Relaxed structures: Sr2TiSnO6

The Ti and Sn atoms of Sr2TiSnO6 were arranged in different patterns on the sites that they share. All patterns used one cell of 20 atoms with 4 of these sites, and the atoms and the lattice relaxed.

Sr2TiSnO6 (P4/mcc), unstable to distortion according to a learned potential, relaxed in PBE (Quantum ESPRESSO):
{"group": "P4/mcc", "cell": {"a": 5.639, "c": 8.144}, "sites": [["O", "2a", 0, 0, 0.25], ["O", "2c", 0.5, 0.5, 0.25], ["O", "8m", 0.2142, 0.2993, 0.5], ["Sn", "2b", 0, 0, 0], ["Sr", "4f", 0, 0.5, 0.25], ["Ti", "2d", 0.5, 0.5, 0]]}
